Relaxed structures: V3MoC4

The Mo and V atoms of V3MoC4 were arranged in different patterns on the sites that they share. All patterns used one cell of 16 atoms with 8 of these sites, and the atoms and the lattice relaxed.

V3MoC4 (I4/mmm), relaxed in r2SCAN:
{"group": "I4/mmm", "cell": {"a": 4.211, "c": 16.797}, "sites": [["C", "2a", 0, 0, 0], ["C", "2b", 0, 0, 0.5], ["C", "4e", 0, 0, 0.2466], ["C", "8g", 0, 0.5, 0.1249], ["Mo", "4e", 0, 0, 0.3736], ["V", "4c", 0, 0.5, 0], ["V", "4d", 0, 0.5, 0.25], ["V", "4e", 0, 0, 0.1242]]}

V3MoC4 (I4/mmm), relaxed in PBEsol:
{"group": "I4/mmm", "cell": {"a": 4.183, "c": 16.689}, "sites": [["C", "2a", 0, 0, 0], ["C", "2b", 0, 0, 0.5], ["C", "4e", 0, 0, 0.2466], ["C", "8g", 0, 0.5, 0.1249], ["Mo", "4e", 0, 0, 0.3737], ["V", "4c", 0, 0.5, 0], ["V", "4d", 0, 0.5, 0.25], ["V", "4e", 0, 0, 0.124]]}

V3MoC4 (Imma), relaxed in PBEsol:
{"group": "Imma", "cell": {"a": 4.183, "b": 4.184, "c": 16.686}, "sites": [["C", "4e", 0, 0.25, 0.0625], ["C", "4e", 0, 0.25, 0.3093], ["C", "4e", 0, 0.25, 0.5661], ["C", "4e", 0, 0.25, 0.8125], ["Mo", "4e", 0, 0.25, 0.4359], ["V", "4e", 0, 0.25, 0.188], ["V", "4e", 0, 0.25, 0.6902], ["V", "4e", 0, 0.25, 0.9355]]}
